Relaxed structures: AlB5N6

In AlB5N6, every Al atom was replaced by Sc or In. Each began in the structure of AlB5N6, and the atoms and the lattice relaxed within its symmetry.

AlB5N6 (P3m1), unstable to distortion according to a learned potential, relaxed in PBE+D3(BJ) (VASP):
{"group": "P3m1", "cell": {"a": 2.553, "c": 21.997}, "sites": [["Al", "1b", "1/3", "2/3", 0.4486], ["B", "1b", "1/3", "2/3", 0.1174], ["B", "1b", "1/3", "2/3", 0.794], ["B", "1c", "2/3", "1/3", 0.2787], ["B", "1c", "2/3", "1/3", 0.6329], ["B", "1c", "2/3", "1/3", 0.9558], ["N", "1a", 0, 0, 0.1176], ["N", "1a", 0, 0, 0.2787], ["N", "1a", 0, 0, 0.4923], ["N", "1a", 0, 0, 0.6335], ["N", "1a", 0, 0, 0.7943], ["N", "1a", 0, 0, 0.956]]}

ScB5N6 (P3m1), unstable to distortion according to a learned potential, relaxed in PBE+D3(BJ) (VASP):
{"group": "P3m1", "cell": {"a": 2.567, "c": 22.098}, "sites": [["B", "1b", "1/3", "2/3", 0.1164], ["B", "1b", "1/3", "2/3", 0.7946], ["B", "1c", "2/3", "1/3", 0.2748], ["B", "1c", "2/3", "1/3", 0.6342], ["B", "1c", "2/3", "1/3", 0.9564], ["N", "1a", 0, 0, 0.1167], ["N", "1a", 0, 0, 0.2748], ["N", "1a", 0, 0, 0.4997], ["N", "1a", 0, 0, 0.635], ["N", "1a", 0, 0, 0.7949], ["N", "1a", 0, 0, 0.9567], ["Sc", "1b", "1/3", "2/3", 0.4456]]}

InB5N6 (P3m1), unstable to distortion according to a learned potential, relaxed in PBE+D3(BJ) (VASP):
{"group": "P3m1", "cell": {"a": 2.55, "c": 22.698}, "sites": [["B", "1b", "1/3", "2/3", 0.1126], ["B", "1b", "1/3", "2/3", 0.7995], ["B", "1c", "2/3", "1/3", 0.2683], ["B", "1c", "2/3", "1/3", 0.6431], ["B", "1c", "2/3", "1/3", 0.9558], ["In", "1b", "1/3", "2/3", 0.4288], ["N", "1a", 0, 0, 0.1128], ["N", "1a", 0, 0, 0.2685], ["N", "1a", 0, 0, 0.5108], ["N", "1a", 0, 0, 0.6439], ["N", "1a", 0, 0, 0.7998], ["N", "1a", 0, 0, 0.9561]]}

ScB5N6 (P3m1), held on the lattice of AlB5N6, relaxed in PBE+D3(BJ) (VASP):
{"group": "P3m1", "cell": {"a": 2.553, "c": 21.979}, "sites": [["B", "1b", "1/3", "2/3", 0.1168], ["B", "1b", "1/3", "2/3", 0.7939], ["B", "1c", "2/3", "1/3", 0.2784], ["B", "1c", "2/3", "1/3", 0.6333], ["B", "1c", "2/3", "1/3", 0.9553], ["N", "1a", 0, 0, 0.1172], ["N", "1a", 0, 0, 0.2784], ["N", "1a", 0, 0, 0.4988], ["N", "1a", 0, 0, 0.6341], ["N", "1a", 0, 0, 0.7943], ["N", "1a", 0, 0, 0.9557], ["Sc", "1b", "1/3", "2/3", 0.444]]}
